Crystal record: Gd3Pd3CdSn2 (Amm2)

Gd3Pd3CdSn2 was modelled from GdPdAl (P-62m) by replacing Al by Sn, then replacing 33.3% of the Sn by Cd in an ordered pattern.

Method
The geometry is from PBEsol (our DFT code, 420 eV cutoff) under symmetry constraints. Values from the hybrid HSE06 (our DFT code) and the machine-learned potential PET-OMat-S follow a separate relaxation.

Computing times, on virtual CPUs of a shared AMD EPYC server
Method | k-points | One run
PBEsol (our DFT code) | 5×5×7 | 2.4 min on 1 CPU
r2SCAN (VASP) | 5×5×7 | not given
HSE06 (our DFT code) | 5×5×7 | 1.7 min on 16 CPUs
PET-OMat-S | n/a | under 1 s on 1 CPU
One run is the wall time to compute the 9-atom cell from scratch, at fixed geometry with those k-points, plus any analysis of its bands, orbitals and charges, which differs between methods.

PBEsol: Without U the 4f levels lie too near the Fermi level. HSE06: An open 4f shell can settle in one of several states, which need not be the lowest. HSE06 tends to make a metal's bands too wide and its moments too large, so a GGA is often nearer to measurement. Bulk Gd3Pd3CdSn2 was computed with parallel spins. At its relaxed geometry under PBEsol, the lower of two antiparallel starts ends within 15 meV per magnetic atom, so the true order is left open.

Structure
Orthorhombic, Amm2 (No. 38), with a = 3.937 Å, b = 13.000 Å, c = 7.530 Å
Cd 2b (1/2, 0, 0.742)
Sn 4e (1/2, 0.1283, 0.126)
Pd 2a (0, 0, 0.011), 4e (1/2, 0.1686, 0.496)
Gd 2a (0, 0, 0.414), 4d (0, 0.2971, 0.294)

Properties
Property | Method and value
Formation energy (eV/atom) | PBEsol gives −0.876, HSE06 gives −0.944, PET-OMat-S gives −0.839
Spin moment per atom (μB) | PBEsol gives 2.38, HSE06 gives 2.46
Volume per atom (Å³) | PBEsol gives 21.41, HSE06 gives 22.21, PET-OMat-S gives 22.62
Bulk modulus (GPa) | PET-OMat-S gives 82

It has no band gap in PBEsol. It has none in HSE06 either.

Stability
At 0 K, PET-OMat-S finds no imaginary vibration in a supercell of 18 atoms.